Relaxed structures: CuSiO3

In CuSiO3, one Cu atom in 6 was replaced by P, Ti or Pd. All runs used one cell of 30 atoms, in which the atoms and the lattice relaxed.

P substituting for Cu in CuSiO3 (Pmma), 1 in 6, spin-polarized, not the ground state, relaxed in r2SCAN+D3(BJ):
30
Lattice="-0.1278 2.7517 4.7437 -0.5003 -5.6133 4.8078 9.101 0.3915 -0.4852" pbc="T T T"
Si 2.116 -1.106 1.568
O 6.157 -0.001 1.751
O 2.047 -2.488 2.447
O 2.272 0.26 2.472
Si 6.561 -1.333 2.65
Si 6.224 1.381 2.66
O 8.128 -1.118 2.944
O 4.717 1.503 3.278
O 5.254 -4.166 3.929
O 5.501 -1.292 3.891
O 7.243 1.343 3.875
Cu 8.756 0.357 4.105
Cu 0.252 -2.648 4.221
Cu 4.312 0.12 4.545
Cu 4.489 -2.644 4.813
P 8.358 -4.737 5.065
O 1.168 -1.028 5.067
O 3.227 1.545 5.308
O 3.178 -3.941 5.428
O 0.57 1.853 5.43
O 0.564 -4.063 5.486
O 3.699 -1.186 5.808
Si 2.159 -1.131 6.306
Si 1.945 -3.949 6.445
O 6.025 -2.822 6.628
O 6.331 -0.092 6.727
O 1.86 -2.5 7.196
Si 6.283 -1.494 7.562
O 7.792 -1.704 8.276
Cu 3.804 -2.694 9.273

P substituting for Cu in CuSiO3 (Pmma), 1 in 6, spin-polarized, not the ground state, relaxed in rVV10:
30
Lattice="-0.1092 2.7908 4.822 -0.4703 -5.6994 4.8897 9.2139 0.3806 -0.4447" pbc="T T T"
Si 2.142 -1.13 1.596
O 6.294 -0.006 1.839
O 2.054 -2.537 2.475
O 2.291 0.253 2.514
Si 6.685 -1.364 2.738
Si 6.345 1.397 2.754
O 8.279 -1.15 3.026
O 4.81 1.51 3.353
O 5.366 -4.237 4.032
O 5.635 -1.321 4.01
O 7.379 1.372 3.985
Cu 8.902 0.356 4.23
Cu 0.252 -2.716 4.307
Cu 4.396 0.106 4.646
Cu 4.571 -2.692 4.915
P 8.465 -4.853 5.192
O 1.196 -1.09 5.159
O 3.287 1.555 5.409
O 3.222 -4.011 5.524
O 0.606 1.869 5.506
O 0.569 -4.116 5.616
O 3.768 -1.213 5.936
Si 2.201 -1.166 6.418
Si 1.986 -4.019 6.564
O 6.179 -2.874 6.789
O 6.47 -0.101 6.879
O 1.909 -2.553 7.326
Si 6.419 -1.519 7.724
O 7.956 -1.708 8.45
Cu 3.889 -2.741 9.432

P substituting for Cu in CuSiO3 (Pmma), 1 in 6, spin-polarized, not the ground state, relaxed in r2SCAN+rVV10:
30
Lattice="-0.1344 2.755 4.7325 -0.5085 -5.6133 4.793 9.1016 0.3932 -0.4973" pbc="T T T"
Si 2.115 -1.107 1.566
O 6.149 0.003 1.728
O 2.051 -2.49 2.449
O 2.276 0.259 2.471
Si 6.555 -1.33 2.628
Si 6.212 1.384 2.641
O 8.124 -1.112 2.925
O 4.701 1.508 3.254
O 5.246 -4.164 3.906
O 5.494 -1.288 3.871
O 7.226 1.343 3.864
Cu 8.744 0.365 4.087
Cu 0.256 -2.648 4.201
Cu 4.302 0.123 4.525
Cu 4.479 -2.641 4.786
P 8.353 -4.731 5.041
O 1.163 -1.017 5.049
O 3.216 1.549 5.288
O 3.173 -3.94 5.404
O 0.557 1.853 5.424
O 0.567 -4.066 5.461
O 3.695 -1.184 5.791
Si 2.154 -1.128 6.291
Si 1.944 -3.948 6.428
O 6.01 -2.819 6.593
O 6.319 -0.086 6.691
O 1.853 -2.499 7.179
Si 6.268 -1.489 7.527
O 7.777 -1.705 8.24
Cu 3.788 -2.689 9.239

Ti substituting for Cu in CuSiO3 (Pmma), 1 in 6, spin-polarized, not the ground state, relaxed in r2SCAN+D3(BJ):
{"group": "P-1", "cell": {"a": 5.365, "b": 7.273, "c": 8.915, "alpha": 85.47, "beta": 83.73, "gamma": 83.39}, "sites": [["Cu", "1b", 0, 0, 0.5], ["Cu", "2i", 0.3311, 0.6681, 0.9999], ["Cu", "2i", 0.3335, 0.663, 0.4999], ["O", "2i", 0.0156, 0.7563, 0.6001], ["O", "2i", 0.0245, 0.7705, 0.8975], ["O", "2i", 0.0703, 0.5357, 0.2166], ["O", "2i", 0.252, 0.1269, 0.7982], ["O", "2i", 0.3031, 0.9071, 0.0992], ["O", "2i", 0.3272, 0.906, 0.3972], ["O", "2i", 0.3504, 0.4202, 0.6067], ["O", "2i", 0.3619, 0.4308, 0.9076], ["O", "2i", 0.4072, 0.2035, 0.2211], ["Si", "2i", 0.1122, 0.3059, 0.2351], ["Si", "2i", 0.2255, 0.3643, 0.7739], ["Si", "2i", 0.4466, 0.9733, 0.2325], ["Ti", "1a", 0, 0, 0]]}

Ti substituting for Cu in CuSiO3 (Pmma), 1 in 6, spin-polarized, not the ground state, relaxed in rVV10 (doubtful):
{"group": "P-1", "cell": {"a": 5.378, "b": 7.369, "c": 9.11, "alpha": 85.65, "beta": 84.09, "gamma": 84.48}, "sites": [["Cu", "1b", 0, 0, 0.5], ["Cu", "2i", 0.3273, 0.6674, 0.0016], ["Cu", "2i", 0.337, 0.6612, 0.5014], ["O", "2i", 0.0162, 0.7762, 0.9027], ["O", "2i", 0.0264, 0.7618, 0.6084], ["O", "2i", 0.0721, 0.533, 0.2144], ["O", "2i", 0.2485, 0.1234, 0.8045], ["O", "2i", 0.2957, 0.9146, 0.0971], ["O", "2i", 0.3282, 0.903, 0.392], ["O", "2i", 0.3396, 0.4133, 0.6044], ["O", "2i", 0.3652, 0.4314, 0.9035], ["O", "2i", 0.41, 0.2048, 0.2215], ["Si", "2i", 0.1135, 0.3047, 0.2341], ["Si", "2i", 0.2245, 0.365, 0.7723], ["Si", "2i", 0.4481, 0.9755, 0.2322], ["Ti", "1a", 0, 0, 0]]}

Ti substituting for Cu in CuSiO3 (Pmma), 1 in 6, spin-polarized, not the ground state, relaxed in r2SCAN+rVV10:
{"group": "P-1", "cell": {"a": 5.36, "b": 7.272, "c": 8.893, "alpha": 85.61, "beta": 83.89, "gamma": 83.52}, "sites": [["Cu", "1b", 0, 0, 0.5], ["Cu", "2i", 0.331, 0.6682, 0.9998], ["Cu", "2i", 0.3333, 0.6629, 0.4998], ["O", "2i", 0.0145, 0.7557, 0.5991], ["O", "2i", 0.0233, 0.7702, 0.8975], ["O", "2i", 0.0721, 0.5366, 0.2176], ["O", "2i", 0.2503, 0.1261, 0.7976], ["O", "2i", 0.3043, 0.9078, 0.0989], ["O", "2i", 0.3279, 0.9063, 0.3978], ["O", "2i", 0.3495, 0.4197, 0.606], ["O", "2i", 0.3608, 0.4304, 0.9078], ["O", "2i", 0.4091, 0.2043, 0.2221], ["Si", "2i", 0.1137, 0.3066, 0.2358], ["Si", "2i", 0.2242, 0.3637, 0.7734], ["Si", "2i", 0.4479, 0.9739, 0.233], ["Ti", "1a", 0, 0, 0]]}

Pd substituting for Cu in CuSiO3 (Pmma), 1 in 6, spin-polarized, not the ground state, relaxed in r2SCAN+D3(BJ):
{"group": "P-1", "cell": {"a": 5.486, "b": 7.384, "c": 8.611, "alpha": 88.37, "beta": 87.84, "gamma": 81.59}, "sites": [["Cu", "1b", 0, 0, 0.5], ["Cu", "2i", 0.3335, 0.6614, 0.997], ["Cu", "2i", 0.3352, 0.668, 0.4977], ["O", "2i", 0.0139, 0.7453, 0.0866], ["O", "2i", 0.0364, 0.7686, 0.3981], ["O", "2i", 0.0612, 0.5305, 0.7343], ["O", "2i", 0.2727, 0.1386, 0.2702], ["O", "2i", 0.3041, 0.9027, 0.5917], ["O", "2i", 0.3264, 0.8998, 0.904], ["O", "2i", 0.3564, 0.4297, 0.4132], ["O", "2i", 0.3588, 0.4297, 0.1022], ["O", "2i", 0.3918, 0.1948, 0.7379], ["Pd", "1a", 0, 0, 0], ["Si", "2i", 0.104, 0.3029, 0.7442], ["Si", "2i", 0.2289, 0.3653, 0.2621], ["Si", "2i", 0.4395, 0.9672, 0.7393]]}

Pd substituting for Cu in CuSiO3 (Pmma), 1 in 6, spin-polarized, not the ground state, relaxed in rVV10:
{"group": "P-1", "cell": {"a": 5.588, "b": 7.514, "c": 8.684, "alpha": 88.79, "beta": 88.4, "gamma": 81.39}, "sites": [["Cu", "1b", 0, 0, 0.5], ["Cu", "2i", 0.333, 0.6611, 0.9964], ["Cu", "2i", 0.3359, 0.6682, 0.497], ["O", "2i", 0.0115, 0.7447, 0.0826], ["O", "2i", 0.0374, 0.7692, 0.3961], ["O", "2i", 0.0583, 0.5288, 0.7378], ["O", "2i", 0.2756, 0.1403, 0.2666], ["O", "2i", 0.3057, 0.9034, 0.5912], ["O", "2i", 0.3265, 0.9001, 0.906], ["O", "2i", 0.353, 0.4283, 0.4155], ["O", "2i", 0.3598, 0.4304, 0.102], ["O", "2i", 0.3888, 0.1932, 0.7415], ["Pd", "1a", 0, 0, 0], ["Si", "2i", 0.1029, 0.3022, 0.7473], ["Si", "2i", 0.2298, 0.366, 0.2605], ["Si", "2i", 0.4384, 0.9666, 0.7416]]}

Pd substituting for Cu in CuSiO3 (Pmma), 1 in 6, spin-polarized, not the ground state, relaxed in r2SCAN+rVV10:
{"group": "P-1", "cell": {"a": 5.483, "b": 7.384, "c": 8.576, "alpha": 88.4, "beta": 87.87, "gamma": 81.69}, "sites": [["Cu", "1b", 0, 0, 0.5], ["Cu", "2i", 0.3337, 0.6615, 0.9971], ["Cu", "2i", 0.3351, 0.6679, 0.4979], ["O", "2i", 0.0131, 0.7449, 0.0859], ["O", "2i", 0.035, 0.7679, 0.3988], ["O", "2i", 0.0629, 0.5314, 0.7346], ["O", "2i", 0.2712, 0.1377, 0.2701], ["O", "2i", 0.3049, 0.9032, 0.5915], ["O", "2i", 0.3277, 0.9005, 0.9051], ["O", "2i", 0.3553, 0.4292, 0.4138], ["O", "2i", 0.3577, 0.4291, 0.1015], ["O", "2i", 0.3934, 0.1957, 0.7383], ["Pd", "1a", 0, 0, 0], ["Si", "2i", 0.1054, 0.3037, 0.7443], ["Si", "2i", 0.2274, 0.3645, 0.262], ["Si", "2i", 0.4409, 0.968, 0.7397]]}
